Computed properties of BaSrCaAg3O6 (Cm)

This crystal was modelled from SrAgO2 (P4/mmm) by replacing 33.3% of the Sr by Ba in an ordered pattern, then replacing 50% of the Sr by Ca in an ordered pattern.

r2SCAN: meta-GGA DFT (our DFT code), gave the structure
HSE06: hybrid DFT (our DFT code), relaxed for itself
PBEsol: plane-wave DFT (our DFT code), relaxed for itself

Computing times, on virtual CPUs of a shared AMD EPYC server
Method | k-points | One run
r2SCAN (our DFT code) | 6×6×5 | 2.6 min on 1 CPU
r2SCAN (VASP) | 6×6×5 | not given
PBEsol (our DFT code) | 6×6×5 | 1.7 min on 1 CPU
LAK (VASP) | 6×6×5 | not given
r2SCAN-L (VASP) | 6×6×5 | not given
HSE06 (our DFT code) | 6×6×5 | 1.8 min on 6 CPUs
One run is the wall time to compute the 12-atom cell from scratch, at fixed geometry with those k-points, plus any analysis of its bands, orbitals and charges, which differs between methods.

A machine-learned potential finds that this structure, once disturbed, distorts and gains at least 8 meV per atom. HSE06 tends to make a metal's bands too wide and its moments too large, so a GGA is often nearer to measurement. The density of states is a broadened average over interpolated bands, and can be 20% or more from the value at the Fermi level itself.

Property | r2SCAN | HSE06 | PBEsol
Formation energy (eV/atom) | −1.626 | −1.360 | −1.518
Volume per atom (Å³) | 15.09 | 15.15 | 14.76
Bulk modulus (GPa) | n/a | 90 | n/a
Density of states within 0.4 eV of E_F (states/eV per atom) | 0.16 | 0.13 | 0.17
Shear modulus (GPa) | n/a | 32 | n/a

It has no band gap in r2SCAN, and the states at the Fermi level are mainly O p and Ag d. It has none in HSE06 either.

At 0 K, PBEsol finds it unstable, with imaginary vibration at the zone centre (down to 44i cm⁻¹), though HSE06 finds no imaginary vibration at the zone centre.

data_BaSrCaAg3O6
_symmetry_space_group_name_H-M 'Cm'
_symmetry_Int_Tables_number 8
_cell_length_a 9.197
_cell_length_b 5.942
_cell_length_c 6.768
_cell_angle_alpha 90
_cell_angle_beta 101.77
_cell_angle_gamma 90
loop_
_atom_site_label
_atom_site_fract_x
_atom_site_fract_y
_atom_site_fract_z
O1 0.088 0.2559 0.8443
O2 0.4312 0.2472 0.1798
O3 0.2408 0.2623 0.4765
Ba1 0.3329 0 0.8311
Ca1 0.6526 0 0.178
Sr1 0.9948 0 0.4908
Ag1 0.0057 0 0.0072
Ag2 0.3297 0 0.328
Ag3 0.6643 0 0.6637